Relaxed structures: B4N3P

In B4N3P, every B atom was replaced by Al or Ga. Each began in the structure of B4N3P, and the atoms and the lattice relaxed within its symmetry.

B4N3P (P-6m2), unstable to distortion according to a learned potential, relaxed in rev-vdW-DF2 (Quantum ESPRESSO):
{"group": "P-6m2", "cell": {"a": 2.73, "c": 13.292}, "sites": [["B", "1a", 0, 0, 0], ["B", "1b", 0, 0, 0.5], ["B", "2g", 0, 0, 0.2506], ["N", "1f", "2/3", "1/3", 0.5], ["N", "2h", "1/3", "2/3", 0.2509], ["P", "1e", "2/3", "1/3", 0]]}

B4N3P (P-6m2), unstable to distortion according to a learned potential, relaxed in PBEsol+D3(BJ) (GPAW):
{"group": "P-6m2", "cell": {"a": 2.716, "c": 12.747}, "sites": [["B", "1a", 0, 0, 0], ["B", "1b", 0, 0, 0.5], ["B", "2g", 0, 0, 0.2486], ["N", "1f", "2/3", "1/3", 0.5], ["N", "2h", "1/3", "2/3", 0.2491], ["P", "1e", "2/3", "1/3", 0]]}

B4N3P (P-6m2), unstable to distortion according to a learned potential, relaxed in LDA (SIESTA):
{"group": "P-6m2", "cell": {"a": 2.719, "c": 12.468}, "sites": [["B", "1a", 0, 0, 0], ["B", "1b", 0, 0, 0.5], ["B", "2g", 0, 0, 0.2511], ["N", "1f", "2/3", "1/3", 0.5], ["N", "2h", "1/3", "2/3", 0.2515], ["P", "1e", "2/3", "1/3", 0]]}

Al4N3P (P-6m2), unstable to distortion according to a learned potential, relaxed in rev-vdW-DF2 (Quantum ESPRESSO):
{"group": "P-6m2", "cell": {"a": 3.393, "c": 14.497}, "sites": [["Al", "1a", 0, 0, 0], ["Al", "1b", 0, 0, 0.5], ["Al", "2g", 0, 0, 0.2508], ["N", "1f", "2/3", "1/3", 0.5], ["N", "2h", "1/3", "2/3", 0.2509], ["P", "1e", "2/3", "1/3", 0]]}

Al4N3P (P-6m2), unstable to distortion according to a learned potential, relaxed in PBEsol+D3(BJ) (GPAW) (doubtful: it relaxed to a cell whose proportions differ from the given one's by over 8%):
{"group": "P-6m2", "cell": {"a": 3.376, "c": 13.384}, "sites": [["Al", "1a", 0, 0, 0], ["Al", "1b", 0, 0, 0.5], ["Al", "2g", 0, 0, 0.2503], ["N", "1f", "2/3", "1/3", 0.5], ["N", "2h", "1/3", "2/3", 0.2507], ["P", "1e", "2/3", "1/3", 0]]}

Al4N3P (P-6m2), unstable to distortion according to a learned potential, relaxed in LDA (SIESTA) (doubtful: it relaxed to a cell whose proportions differ from the given one's by over 8%):
{"group": "P-6m2", "cell": {"a": 3.369, "c": 13.608}, "sites": [["Al", "1a", 0, 0, 0], ["Al", "1b", 0, 0, 0.5], ["Al", "2g", 0, 0, 0.2527], ["N", "1f", "2/3", "1/3", 0.5], ["N", "2h", "1/3", "2/3", 0.2528], ["P", "1e", "2/3", "1/3", 0]]}

Ga4N3P (P-6m2), unstable to distortion according to a learned potential, relaxed in rev-vdW-DF2 (Quantum ESPRESSO):
{"group": "P-6m2", "cell": {"a": 3.431, "c": 13.965}, "sites": [["Ga", "1a", 0, 0, 0], ["Ga", "1b", 0, 0, 0.5], ["Ga", "2g", 0, 0, 0.2542], ["N", "1f", "2/3", "1/3", 0.5], ["N", "2h", "1/3", "2/3", 0.254], ["P", "1e", "2/3", "1/3", 0]]}

Ga4N3P (P-6m2), unstable to distortion according to a learned potential, relaxed in PBEsol+D3(BJ) (GPAW) (doubtful: it relaxed to a cell whose proportions differ from the given one's by over 8%):
{"group": "P-6m2", "cell": {"a": 3.452, "c": 13.043}, "sites": [["Ga", "1a", 0, 0, 0], ["Ga", "1b", 0, 0, 0.5], ["Ga", "2g", 0, 0, 0.2542], ["N", "1f", "2/3", "1/3", 0.5], ["N", "2h", "1/3", "2/3", 0.254], ["P", "1e", "2/3", "1/3", 0]]}

Ga4N3P (P-6m2), unstable to distortion according to a learned potential, relaxed in LDA (SIESTA):
{"group": "P-6m2", "cell": {"a": 3.4, "c": 13.382}, "sites": [["Ga", "1a", 0, 0, 0], ["Ga", "1b", 0, 0, 0.5], ["Ga", "2g", 0, 0, 0.2568], ["N", "1f", "2/3", "1/3", 0.5], ["N", "2h", "1/3", "2/3", 0.2565], ["P", "1e", "2/3", "1/3", 0]]}
